ScGaAs2O8 (P-4)

ScGaAs2O8 was modelled from AlPO4 (I-4) by replacing Al by Sc, then replacing 50% of the Sc by Ga in an ordered pattern, then replacing P by As.

We optimised the atoms and lattice with plane-wave PBEsol in Quantum ESPRESSO, keeping the symmetry. We then ran the hybrid HSE06 (VASP) on the result. For comparison we relaxed it with the machine-learned potential MACE-MPA-0 and r2SCAN (our DFT code).

Computing times, on virtual CPUs of a shared Intel Xeon (Granite Rapids) server
Method | k-points | One run
PBEsol (Quantum ESPRESSO) | 5×5×3 | 3.1 min on 2 CPUs
r2SCAN (our DFT code) | 5×5×3 | not given
HSE06 (VASP) | 3×3×2 | not given
MACE-MPA-0 | n/a | under 1 s on 1 CPU
One run is the wall time to compute the 12-atom cell from scratch, at fixed geometry with those k-points, plus any analysis of its bands, orbitals and charges, which differs between methods.

data_ScGaAs2O8
_symmetry_space_group_name_H-M 'P-4'
_symmetry_Int_Tables_number 81
_cell_length_a 5.289
_cell_length_b 5.289
_cell_length_c 7.862
_cell_angle_alpha 90
_cell_angle_beta 90
_cell_angle_gamma 90
loop_
_atom_site_label
_atom_site_fract_x
_atom_site_fract_y
_atom_site_fract_z
O1 0.3668 0.2289 0.3556
O2 0.7325 0.1449 0.1144
Ga1 0 0 0
Sc1 0.5 0.5 0.5
As1 0.5 0 0.2319

Sc has 4 O at 1.96 Å; Ga has 4 O at 1.84 Å; As has 4 O at 1.71 to 1.72 Å.

At 0 K, PBEsol in our DFT code finds no imaginary vibration at the zone centre.

Band gap (eV): PBEsol gives 3.94, HSE06 gives 5.77, r2SCAN gives 4.82
Formation energy (eV/atom): PBEsol gives −1.803, MACE-MPA-0 gives −2.002, r2SCAN gives −1.976
Volume per atom (Å³): PBEsol gives 18.33, MACE-MPA-0 gives 19.69, r2SCAN gives 18.38
Bulk modulus (GPa): MACE-MPA-0 gives 20
Harmonic-mean electron mass (m_e): PBEsol gives 0.789, r2SCAN gives 0.708
Shear modulus (GPa): MACE-MPA-0 gives 12
Highest TO phonon at Γ (cm⁻¹): MACE-MPA-0 gives 929

In PBEsol the gap is nearly direct; the valence edge is mainly O p.